Relaxed structures: CuGa2Te4

One point defect at a time was put into CuGa2Te4: Cu vacancy; Ga-on-Te antisite; H interstitial. The perfect cell has 35 atoms. Its lattice was held, and the atoms relaxed.

A neutral Cu vacancy in CuGa2Te4 (I-42m), 35-atom cell, relaxed in r2SCAN:
{"group": "I-4", "cell": {"a": 12.86, "c": 12.462}, "sites": [["Cu", "8g", 0.0961, 0.3142, 0.4925], ["Ga", "2c", 0, 0.5, 0.25], ["Ga", "2d", 0, 0.5, 0.75], ["Ga", "8g", 0.0934, 0.7932, 0.7385], ["Ga", "8g", 0.1101, 0.8026, 0.2656], ["Te", "8g", 0.0347, 0.1071, 0.1365], ["Te", "8g", 0.0388, 0.6551, 0.882], ["Te", "8g", 0.0483, 0.1521, 0.6004], ["Te", "8g", 0.0688, 0.6407, 0.3843], ["Te", "8g", 0.2461, 0.2463, 0.8811]]}

A neutral Cu vacancy in CuGa2Te4 (I-42m), 35-atom cell, relaxed in PBEsol:
{"group": "I-4", "cell": {"a": 12.709, "c": 12.19}, "sites": [["Cu", "8g", 0.0934, 0.3141, 0.4928], ["Ga", "2c", 0, 0.5, 0.25], ["Ga", "2d", 0, 0.5, 0.75], ["Ga", "8g", 0.0947, 0.7947, 0.7403], ["Ga", "8g", 0.1085, 0.8024, 0.2641], ["Te", "8g", 0.0355, 0.656, 0.886], ["Te", "8g", 0.0359, 0.1118, 0.1301], ["Te", "8g", 0.0468, 0.1482, 0.5977], ["Te", "8g", 0.0746, 0.6386, 0.3882], ["Te", "8g", 0.2451, 0.2468, 0.8857]]}

A neutral Ga-on-Te antisite in CuGa2Te4 (I-42m), 35-atom cell, relaxed in r2SCAN:
35
Lattice="-2.8756 -8.6268 -6.2308 2.8756 8.6268 -6.2308 8.6268 -2.8756 -6.2308" pbc="T T T"
Ga 5.733 -2.83 -15.561
Ga 8.607 0.017 -15.541
Te 4.193 -4.182 -13.92
Te 7.299 -1.55 -13.901
Te 9.886 1.6 -13.898
Cu 5.849 0.085 -12.556
Cu 5.703 -5.692 -12.473
Cu -0.004 -0.041 -12.437
Te 4.321 -1.375 -11.053
Te 4.261 -7.237 -11.005
Te 1.403 -4.265 -11.05
Te 7.265 -4.231 -11.038
Te 7.254 1.575 -10.994
Te 1.478 1.393 -10.888
Te 10.042 4.234 -10.904
Ga 2.763 -5.801 -9.432
Ga 5.818 -2.769 -9.434
Ga 8.593 0.016 -9.356
Ga 5.713 2.92 -9.347
Ga -0.014 -2.959 -9.245
Ga 2.979 0.002 -9.247
Ga 2.086 -2.083 -8.137
Te 4.136 -4.131 -7.847
Te 1.333 -7.08 -7.668
Te 7.14 -1.383 -7.658
Te 4.382 7.104 -7.69
Te -1.45 -4.399 -7.624
Te 4.419 1.428 -7.616
Cu 2.757 2.888 -6.308
Cu 2.957 -2.996 -5.882
Te 1.216 -4.432 -4.776
Te 4.405 -1.266 -4.78
Te 1.343 1.38 -4.779
Ga -0.056 -2.86 -3.09
Ga 2.846 0.033 -3.095

A neutral Ga-on-Te antisite in CuGa2Te4 (I-42m), 35-atom cell, relaxed in PBEsol:
35
Lattice="-2.8419 -8.5256 -6.0949 2.8419 8.5256 -6.0949 8.5256 -2.8419 -6.0949" pbc="T T T"
Ga 5.659 -2.793 -15.226
Ga 8.501 0.02 -15.2
Te 4.113 -4.099 -13.563
Te 7.236 -1.559 -13.546
Te 9.733 1.624 -13.545
Cu 5.77 0.083 -12.28
Cu 5.64 -5.626 -12.204
Cu 11.351 5.652 -12.177
Te 1.437 -4.165 -10.858
Te 7.221 -4.151 -10.861
Te 4.219 -1.398 -10.865
Te 4.182 -7.188 -10.823
Te 7.192 1.596 -10.803
Te 1.487 1.405 -10.697
Te 9.899 4.155 -10.709
Ga 2.737 -5.731 -9.226
Ga 5.747 -2.743 -9.24
Ga 8.483 0.019 -9.16
Ga 5.641 2.893 -9.14
Ga -0.009 -2.92 -9.038
Ga 2.939 0.002 -9.038
Ga 2.081 -2.075 -7.891
Te 4.165 -4.156 -7.626
Te 1.283 -6.965 -7.451
Te 4.358 6.993 -7.476
Te -1.404 -4.389 -7.408
Te 7.011 -1.33 -7.447
Te 4.391 1.394 -7.386
Cu 2.724 2.877 -6.162
Cu 2.932 -2.978 -5.734
Te 1.161 -4.417 -4.724
Te 4.382 -1.213 -4.734
Te 1.289 1.337 -4.73
Ga -0.056 -2.821 -3.027
Ga 2.806 0.038 -3.033

A neutral H interstitial in CuGa2Te4 (I-42m), 35-atom cell, relaxed in r2SCAN:
36
Lattice="-2.8756 -8.6268 -6.2308 2.8756 8.6268 -6.2308 8.6268 -2.8756 -6.2308" pbc="T T T"
Ga 5.724 -2.911 -15.63
Ga 8.663 0.022 -15.634
Te 7.275 -1.522 -13.965
H 5.751 0 -14.021
Te 4.23 -4.243 -13.943
Te 10.011 1.497 -13.942
Cu 5.753 -5.756 -12.505
Cu 5.751 0 -12.42
Te 4.22 -1.541 -11.053
Te 7.282 1.541 -11.053
Te 4.244 -7.26 -11.044
Te 1.488 -4.261 -11.05
Te 7.252 -4.254 -11.044
Te 1.524 1.511 -11.049
Te 10.015 4.261 -11.05
Ga 2.903 -5.715 -9.4
Ga 0 -2.876 -9.381
Ga 5.75 -2.877 -9.386
Ga 2.882 -0.015 -9.389
Ga 8.621 0.015 -9.389
Ga 5.752 2.877 -9.386
Te 1.352 -7.104 -7.735
Te -1.366 -4.388 -7.728
Te 4.397 -4.384 -7.712
Te 1.366 -1.363 -7.728
Te 7.109 -1.353 -7.731
Te 4.394 1.353 -7.731
Te 4.367 7.13 -7.712
Cu 2.874 -2.87 -6.275
Cu 8.624 -2.844 -6.274
Cu 2.879 2.844 -6.274
Te 1.375 -4.373 -4.813
Te 4.383 -1.367 -4.813
Te 1.351 1.365 -4.818
Ga 0 -2.876 -3.152
Ga 2.84 -0.022 -3.173

A neutral H interstitial in CuGa2Te4 (I-42m), 35-atom cell, relaxed in PBEsol:
36
Lattice="-2.8419 -8.5256 -6.0949 2.8419 8.5256 -6.0949 8.5256 -2.8419 -6.0949" pbc="T T T"
Ga 5.66 -2.879 -15.287
Ga 8.56 0.02 -15.289
H 5.684 0 -13.754
Te 4.157 -4.171 -13.585
Te 7.227 -1.545 -13.604
Te 9.854 1.517 -13.583
Cu 5.691 -5.703 -12.232
Cu 5.684 0 -12.163
Te 1.503 -4.178 -10.864
Te 4.14 -1.554 -10.862
Te 1.54 1.528 -10.857
Te 7.228 1.554 -10.862
Te 9.864 4.178 -10.864
Te 4.158 -7.21 -10.849
Te 7.196 -4.176 -10.849
Ga 2.865 -5.647 -9.192
Ga 0 -2.842 -9.183
Ga 5.683 -2.841 -9.179
Ga 2.851 -0.01 -9.186
Ga 8.517 0.009 -9.186
Ga 5.684 2.841 -9.179
Te 1.298 -6.981 -7.509
Te -1.309 -4.379 -7.515
Te 4.369 -4.355 -7.49
Te 1.309 -1.305 -7.515
Te 6.996 -1.307 -7.508
Te 4.372 1.307 -7.508
Te 4.356 7.009 -7.488
Cu 2.834 -2.823 -6.137
Cu 8.529 -2.813 -6.137
Cu 2.839 2.813 -6.137
Te 1.329 -4.35 -4.755
Te 4.367 -1.315 -4.754
Te 1.302 1.314 -4.762
Ga 0 -2.842 -3.076
Ga 2.808 -0.02 -3.099
